Relaxed structures: CuO

Biaxial strain was applied to CuO in the (0001) plane. Positive strain is tensile. The atoms and the rest of the lattice relaxed, so that the only stress is the imposed one.

CuO (R3m), relaxed in r2SCAN (VASP):
{"group": "R3m", "cell": {"a": 3.118, "c": 23.841}, "sites": [["Cu", "3a", 0, 0, 0.0015], ["Cu", "3a", 0, 0, 0.2241], ["Cu", "3a", 0, 0, 0.4463], ["O", "3a", 0, 0, 0.0819], ["O", "3a", 0, 0, 0.3045], ["O", "3a", 0, 0, 0.5266]]}

CuO (R3m), relaxed in PBEsol (VASP):
{"group": "R3m", "cell": {"a": 3.106, "c": 23.806}, "sites": [["Cu", "3a", 0, 0, 0.5536], ["Cu", "3a", 0, 0, 0.7758], ["Cu", "3a", 0, 0, 0.9985], ["O", "3a", 0, 0, 0.4735], ["O", "3a", 0, 0, 0.6955], ["O", "3a", 0, 0, 0.9183]]}

CuO (R3m), +0.8% biaxial strain in the (0001) plane, relaxed in r2SCAN (VASP):
{"group": "R3m", "cell": {"a": 3.143, "c": 23.611}, "sites": [["Cu", "3a", 0, 0, 0.5543], ["Cu", "3a", 0, 0, 0.7764], ["Cu", "3a", 0, 0, 0.9991], ["O", "3a", 0, 0, 0.4728], ["O", "3a", 0, 0, 0.6949], ["O", "3a", 0, 0, 0.9176]]}

CuO (R3m), +0.8% biaxial strain in the (0001) plane, relaxed in PBEsol (VASP):
{"group": "R3m", "cell": {"a": 3.13, "c": 23.589}, "sites": [["Cu", "3a", 0, 0, 0.5541], ["Cu", "3a", 0, 0, 0.7762], ["Cu", "3a", 0, 0, 0.999], ["O", "3a", 0, 0, 0.4729], ["O", "3a", 0, 0, 0.695], ["O", "3a", 0, 0, 0.9178]]}

CuO (R3m), +1.6% biaxial strain in the (0001) plane, relaxed in r2SCAN (VASP):
{"group": "R3m", "cell": {"a": 3.168, "c": 23.394}, "sites": [["Cu", "3a", 0, 0, 0.5548], ["Cu", "3a", 0, 0, 0.7768], ["Cu", "3a", 0, 0, 0.9997], ["O", "3a", 0, 0, 0.4723], ["O", "3a", 0, 0, 0.6944], ["O", "3a", 0, 0, 0.9171]]}

CuO (R3m), +1.6% biaxial strain in the (0001) plane, relaxed in PBEsol (VASP):
{"group": "R3m", "cell": {"a": 3.155, "c": 23.37}, "sites": [["Cu", "3a", 0, 0, 0.0004], ["Cu", "3a", 0, 0, 0.2234], ["Cu", "3a", 0, 0, 0.4454], ["O", "3a", 0, 0, 0.0827], ["O", "3a", 0, 0, 0.3055], ["O", "3a", 0, 0, 0.5276]]}

CuO (R3m), +2.4% biaxial strain in the (0001) plane, relaxed in r2SCAN (VASP):
{"group": "R3m", "cell": {"a": 3.193, "c": 23.187}, "sites": [["Cu", "3a", 0, 0, 0.2228], ["Cu", "3a", 0, 0, 0.4447], ["Cu", "3a", 0, 0, 0.9998], ["O", "3a", 0, 0, 0.0833], ["O", "3a", 0, 0, 0.3061], ["O", "3a", 0, 0, 0.5282]]}

CuO (R3m), +2.4% biaxial strain in the (0001) plane, relaxed in PBEsol (VASP):
{"group": "R3m", "cell": {"a": 3.18, "c": 23.155}, "sites": [["Cu", "3a", 0, 0, 0.223], ["Cu", "3a", 0, 0, 0.4448], ["Cu", "3a", 0, 0, 0.9998], ["O", "3a", 0, 0, 0.0831], ["O", "3a", 0, 0, 0.306], ["O", "3a", 0, 0, 0.5281]]}

CuO (R3m), +2.4% biaxial strain in the (0001) plane, other dimensions held, relaxed in r2SCAN (VASP):
{"group": "R3m", "cell": {"a": 3.193, "c": 23.839}, "sites": [["Cu", "3a", 0, 0, 0.0007], ["Cu", "3a", 0, 0, 0.2234], ["Cu", "3a", 0, 0, 0.4455], ["O", "3a", 0, 0, 0.0826], ["O", "3a", 0, 0, 0.3053], ["O", "3a", 0, 0, 0.5274]]}

CuO (R3m), +2.4% biaxial strain in the (0001) plane, other dimensions held, relaxed in PBEsol (VASP):
{"group": "R3m", "cell": {"a": 3.18, "c": 23.806}, "sites": [["Cu", "3a", 0, 0, 0.0008], ["Cu", "3a", 0, 0, 0.2236], ["Cu", "3a", 0, 0, 0.4456], ["O", "3a", 0, 0, 0.0824], ["O", "3a", 0, 0, 0.3052], ["O", "3a", 0, 0, 0.5273]]}
